Tetragonal NaInTe2 from first principles

The starting structure is a calculated one from the Alexandria database (agm003113027).

VASP relaxed the cell in HSE06, with PBE PAW potentials (Na_pv, In_d, Te_GW), a 450 eV cutoff, Gaussian smearing of 0.02 eV, 25% exact exchange screened at 0.2 1/Å, and energies, forces and stresses corrected to twice the k-points along each axis by r2SCAN's change. A copy was also relaxed with r2SCAN (VASP) and the machine-learned potential PET-MAD-S 1.6.

Computing times, on virtual CPUs of a shared Intel Xeon server
Method | k-points | One run
HSE06 (VASP) | 5×5×3 | not given
r2SCAN (VASP) | 6×6×4 | not given
rSCAN (GPAW) | 6×6×4 | 88 s on 2 CPUs
mTASK (VASP) | 6×6×4 | not given
HSE12s (VASP) | 3×3×2 | not given
PET-MAD-S 1.6 | n/a | under 1 s on 1 CPU
One run is the wall time to compute the 4-atom cell from scratch, at fixed geometry with those k-points, plus any analysis of its bands, orbitals and charges, which differs between methods. Semilocal runs correct the energies, forces and stresses of HSE06 (VASP) for a coarse k-mesh, and a single run's time leaves them out.

Spin-orbit coupling is left out of the properties listed below, though the crystal holds Te.

Method | Band gap (eV) | Formation energy (eV/atom) | Volume per atom (Å³) | Bulk modulus (GPa)
HSE06 | 1.44 | −0.697 | 38.29 | n/a
r2SCAN | 1.03 | −0.726 | 38.21 | n/a
PET-MAD-S 1.6 | n/a | −0.746 | 37.90 | 25

In HSE06 the valence edge is mainly Te p; the conduction edge is mainly In s, Te s and Te p. Local-orbital PBEsol+D3(BJ) in the program SIESTA disagrees on the formation energy, giving −0.419 eV/atom. mTASK in the program VASP disagrees on the band gap, giving 1.97 eV.

A sample of this composition has been made, with a cell that fits I4/mcm (quoted by Elbaa et al., 2026).

At 0 K, PBEsol in the program VASP finds almost no stiffness against one strain, though PBEsol in the program GPAW finds no imaginary vibration at the zone centre.

data_NaInTe2
_symmetry_space_group_name_H-M 'P-4m2'
_symmetry_Int_Tables_number 115
_cell_length_a 4.519
_cell_length_b 4.519
_cell_length_c 7.501
_cell_angle_alpha 90
_cell_angle_beta 90
_cell_angle_gamma 90
loop_
_atom_site_label
_atom_site_fract_x
_atom_site_fract_y
_atom_site_fract_z
Na1 0 0 0
In1 0.5 0.5 0.5
Te1 0 0.5 0.277